Relaxed structures: CaMg8Rh4

One point defect at a time was put into CaMg8Rh4: Mg vacancy (next to 1 Ca, 5 Mg and 4 Rh); Mg vacancy (next to 6 Mg and 4 Rh); Mg-on-Rh antisite. The perfect cell has 26 atoms. Its lattice was held, and the atoms relaxed.

CaMg8Rh4 (C2/m), relaxed in r2SCAN:
{"group": "C2/m", "cell": {"a": 10.789, "b": 9.115, "c": 5.774, "beta": 122.35}, "sites": [["Ca", "2a", 0, 0, 0], ["Mg", "4g", 0, 0.3276, 0], ["Mg", "4h", 0, 0.2264, 0.5], ["Mg", "4i", 0.1723, 0.5, 0.6725], ["Mg", "4i", 0.2263, 0, 0.7263], ["Rh", "4e", 0.25, 0.25, 0], ["Rh", "4f", 0.25, 0.25, 0.5]]}

CaMg8Rh4 (C2/m), relaxed in PBEsol:
{"group": "C2/m", "cell": {"a": 10.754, "b": 9.096, "c": 5.737, "beta": 122.24}, "sites": [["Ca", "2a", 0, 0, 0], ["Mg", "4g", 0, 0.3268, 0], ["Mg", "4h", 0, 0.2262, 0.5], ["Mg", "4i", 0.1732, 0.5, 0.673], ["Mg", "4i", 0.2261, 0, 0.726], ["Rh", "4e", 0.25, 0.25, 0], ["Rh", "4f", 0.25, 0.25, 0.5]]}

A neutral Mg vacancy (next to 1 Ca, 5 Mg and 4 Rh) in CaMg8Rh4 (C2/m), 26-atom cell, relaxed in r2SCAN:
25
Lattice="-4.5573 -4.5573 -2.8868 4.5573 -4.5573 -2.8868 -4.5573 -4.5573 8.6603" pbc="T T T"
Rh 2.169 -6.774 -4.278
Mg -2.173 -9.059 -2.856
Mg -0.124 -6.79 -2.869
Ca -2.753 -4.557 -2.887
Mg 2.247 -4.557 -2.887
Rh 2.137 -6.821 -1.389
Rh -2.326 -6.929 -1.317
Mg -3.156 -9.115 0
Ca -0.152 -9.115 0
Mg -4.672 -6.573 0
Mg -0.109 -2.644 0.045
Mg -0.083 -6.078 0.068
Mg -2.574 -4.481 0.138
Rh -2.326 -11.3 1.317
Rh -2.382 -6.834 1.432
Rh 2.176 -6.838 1.455
Mg -4.667 -11.028 2.842
Mg -4.64 -7.594 2.818
Mg -2.173 -9.17 2.856
Mg -0.115 -7.099 2.887
Mg -1.676 -4.557 2.887
Rh -2.42 -6.851 4.276
Mg -2.574 -4.633 5.636
Mg -4.681 -6.882 5.756
Rh -2.388 -6.898 7.164

A neutral Mg vacancy (next to 1 Ca, 5 Mg and 4 Rh) in CaMg8Rh4 (C2/m), 26-atom cell, relaxed in PBEsol:
25
Lattice="-4.5482 -4.5482 -2.8685 4.5482 -4.5482 -2.8685 -4.5482 -4.5482 8.6055" pbc="T T T"
Rh 2.164 -6.772 -4.254
Mg -0.126 -6.729 -2.851
Ca -2.793 -4.548 -2.869
Mg 2.273 -4.548 -2.869
Mg -2.153 -9.034 -2.838
Rh 2.134 -6.811 -1.376
Rh -2.322 -6.905 -1.308
Mg -3.143 -9.096 0
Ca -0.154 -9.096 0
Mg -4.66 -6.558 0.001
Mg -0.108 -2.636 0.044
Mg -0.082 -6.065 0.065
Mg -2.58 -4.473 0.125
Rh -2.322 -11.288 1.308
Rh -2.374 -6.824 1.425
Rh 2.174 -6.821 1.443
Mg -4.656 -11.009 2.825
Mg -2.153 -9.158 2.838
Mg -4.631 -7.579 2.803
Mg -0.112 -7.086 2.867
Mg -1.681 -4.548 2.869
Rh -2.414 -6.833 4.244
Mg -2.58 -4.623 5.612
Mg -4.674 -6.916 5.72
Rh -2.384 -6.872 7.123

A neutral Mg vacancy (next to 6 Mg and 4 Rh) in CaMg8Rh4 (C2/m), 26-atom cell, relaxed in r2SCAN:
25
Lattice="-4.5573 -4.5573 -2.8868 4.5573 -4.5573 -2.8868 -4.5573 -4.5573 8.6603" pbc="T T T"
Ca 0.057 -9.043 -5.685
Mg -2.108 -9.115 -2.887
Mg -0.005 -7.062 -2.882
Mg -1.535 -4.632 -2.891
Rh 2.3 -6.777 -1.489
Rh -2.33 -2.404 -1.477
Rh -2.274 -11.348 -1.374
Rh -2.258 -6.895 -1.398
Mg -4.562 -6.61 -0.005
Mg 0.014 -6.179 0.045
Mg -2.454 -4.557 0
Mg 0.014 -2.935 -0.045
Mg -2.941 -9.146 0.244
Rh -2.33 -6.711 1.477
Ca -4.5 -4.629 2.798
Mg -4.471 -10.617 2.862
Mg -4.471 -7.612 2.912
Mg -0.13 -7.166 2.904
Mg -1.535 -4.482 2.891
Rh -6.921 -6.99 4.344
Rh -2.363 -6.681 4.316
Mg -2.941 -9.083 5.529
Mg -4.687 -6.506 5.756
Mg -2.478 -4.557 5.774
Rh -2.274 -6.881 7.148

A neutral Mg vacancy (next to 6 Mg and 4 Rh) in CaMg8Rh4 (C2/m), 26-atom cell, relaxed in PBEsol:
25
Lattice="-4.5482 -4.5482 -2.8685 4.5482 -4.5482 -2.8685 -4.5482 -4.5482 8.6055" pbc="T T T"
Ca 0.079 -9.013 -5.638
Mg -2.115 -9.096 -2.869
Mg -0.009 -7.051 -2.862
Mg -1.523 -4.619 -2.873
Rh 2.287 -6.771 -1.476
Rh -2.335 -2.401 -1.476
Rh -2.27 -11.329 -1.365
Rh -2.261 -6.874 -1.392
Mg -4.557 -6.593 -0.007
Mg 0.006 -6.181 0.047
Mg -2.452 -4.548 0
Mg 0.006 -2.915 -0.047
Mg -2.907 -9.123 0.262
Rh -2.335 -6.695 1.476
Mg -4.476 -10.596 2.839
Ca -4.469 -4.632 2.769
Mg -4.476 -7.597 2.898
Mg -0.134 -7.18 2.885
Mg -1.523 -4.477 2.873
Rh -6.907 -6.974 4.321
Rh -2.359 -6.671 4.284
Mg -2.907 -9.07 5.475
Mg -4.682 -6.465 5.721
Mg -2.478 -4.548 5.737
Rh -2.27 -6.864 7.102

A neutral Mg-on-Rh antisite in CaMg8Rh4 (C2/m), 26-atom cell, relaxed in r2SCAN:
26
Lattice="-4.5573 -4.5573 -2.8868 4.5573 -4.5573 -2.8868 -4.5573 -4.5573 8.6603" pbc="T T T"
Mg -2.013 -9.145 -2.881
Mg -0.069 -7.097 -2.775
Mg 1.516 -4.438 -2.756
Rh -2.26 -6.838 -1.402
Mg -2.279 -2.279 -1.443
Rh 2.279 -2.279 -1.443
Mg -2.988 -9.124 -0.031
Mg -4.556 -6.629 0.015
Mg 0.03 -6.124 0.011
Ca 0 0 0
Mg -2.477 -4.647 0.103
Mg 0.146 -3.034 0.106
Rh -2.238 -2.267 1.314
Rh -2.279 -6.836 1.443
Rh -2.32 -11.405 1.573
Mg -4.703 -10.638 2.781
Mg -2.081 -9.025 2.784
Mg -4.588 -7.548 2.876
Mg -0.001 -7.043 2.871
Ca -4.557 -4.557 2.887
Mg -1.57 -4.548 2.917
Rh -2.298 -6.834 4.289
Rh -2.279 -2.279 4.33
Mg -6.073 -9.233 5.642
Mg -4.488 -6.575 5.662
Mg -2.545 -4.527 5.768

A neutral Mg-on-Rh antisite in CaMg8Rh4 (C2/m), 26-atom cell, relaxed in PBEsol:
26
Lattice="-4.5482 -4.5482 -2.8685 4.5482 -4.5482 -2.8685 -4.5482 -4.5482 8.6055" pbc="T T T"
Mg -2.008 -9.124 -2.862
Mg -0.067 -7.086 -2.76
Mg 1.519 -4.43 -2.744
Rh -2.255 -6.825 -1.392
Mg -2.274 -2.274 -1.434
Rh 2.274 -2.274 -1.434
Mg -2.975 -9.107 -0.027
Mg -4.548 -6.612 0.016
Mg 0.029 -6.117 0.011
Ca 0 0 0
Mg -2.477 -4.632 0.1
Mg 0.142 -3.02 0.105
Rh -2.235 -2.26 1.314
Rh -2.274 -6.822 1.434
Rh -2.313 -11.384 1.555
Mg -4.69 -10.624 2.763
Mg -2.071 -9.012 2.768
Mg -4.577 -7.527 2.857
Mg 0 -7.033 2.853
Ca -4.548 -4.548 2.869
Mg -1.574 -4.538 2.896
Rh -2.293 -6.82 4.26
Rh -2.274 -2.274 4.303
Mg -6.067 -9.214 5.613
Mg -4.481 -6.559 5.629
Mg -2.54 -4.521 5.731
